Relaxed structures: Rb2SnBr6

In Rb2SnBr6, one Rb atom in 8 was replaced by K, Cs or Ba. All runs used one cell of 36 atoms, in which the atoms and the lattice relaxed.

K substituting for Rb in Rb2SnBr6 (Fm-3m), 1 in 8, relaxed in r2SCAN (VASP):
{"group": "P-43m", "cell": {"a": 10.741}, "sites": [["Br", "12i", 0.0064, 0.2504, 0.7496], ["Br", "12i", 0.251, 0.251, 0.5055], ["K", "1b", 0.5, 0.5, 0.5], ["Rb", "1a", 0, 0, 0], ["Rb", "3c", 0, 0.5, 0.5], ["Rb", "3d", 0, 0, 0.5], ["Sn", "4e", 0.2506, 0.2506, 0.7494]]}

K substituting for Rb in Rb2SnBr6 (Fm-3m), 1 in 8, relaxed in PBEsol (GPAW):
{"group": "P-43m", "cell": {"a": 10.609}, "sites": [["Br", "12i", 0.0039, 0.2504, 0.7496], ["Br", "12i", 0.251, 0.251, 0.5031], ["K", "1b", 0.5, 0.5, 0.5], ["Rb", "1a", 0, 0, 0], ["Rb", "3c", 0, 0.5, 0.5], ["Rb", "3d", 0, 0, 0.5], ["Sn", "4e", 0.2505, 0.2505, 0.7495]]}

Cs substituting for Rb in Rb2SnBr6 (Fm-3m), 1 in 8, relaxed in r2SCAN (VASP):
{"group": "P-43m", "cell": {"a": 10.788}, "sites": [["Br", "12i", 0.0058, 0.2491, 0.7509], ["Br", "12i", 0.248, 0.248, 0.5077], ["Cs", "1b", 0.5, 0.5, 0.5], ["Rb", "1a", 0, 0, 0], ["Rb", "3c", 0, 0.5, 0.5], ["Rb", "3d", 0, 0, 0.5], ["Sn", "4e", 0.2488, 0.2488, 0.7512]]}

Cs substituting for Rb in Rb2SnBr6 (Fm-3m), 1 in 8, relaxed in PBEsol (GPAW):
{"group": "P-43m", "cell": {"a": 10.649}, "sites": [["Br", "12i", 0.0034, 0.2492, 0.7508], ["Br", "12i", 0.2482, 0.2482, 0.5051], ["Cs", "1b", 0.5, 0.5, 0.5], ["Rb", "1a", 0, 0, 0], ["Rb", "3c", 0, 0.5, 0.5], ["Rb", "3d", 0, 0, 0.5], ["Sn", "4e", 0.249, 0.249, 0.751]]}

Ba substituting for Rb in Rb2SnBr6 (Fm-3m), 1 in 8, relaxed in r2SCAN (VASP):
{"group": "P-43m", "cell": {"a": 10.708}, "sites": [["Ba", "1b", 0.5, 0.5, 0.5], ["Br", "12i", 0.006, 0.2546, 0.7454], ["Br", "12i", 0.2588, 0.2588, 0.4989], ["Rb", "1a", 0, 0, 0], ["Rb", "3c", 0, 0.5, 0.5], ["Rb", "3d", 0, 0, 0.5], ["Sn", "4e", 0.2524, 0.2524, 0.7476]]}

Ba substituting for Rb in Rb2SnBr6 (Fm-3m), 1 in 8, relaxed in PBEsol (GPAW):
{"group": "P-43m", "cell": {"a": 10.573}, "sites": [["Ba", "1b", 0.5, 0.5, 0.5], ["Br", "12i", 0.0035, 0.2547, 0.7453], ["Br", "12i", 0.2596, 0.2596, 0.4965], ["Rb", "1a", 0, 0, 0], ["Rb", "3c", 0, 0.5, 0.5], ["Rb", "3d", 0, 0, 0.5], ["Sn", "4e", 0.2525, 0.2525, 0.7475]]}
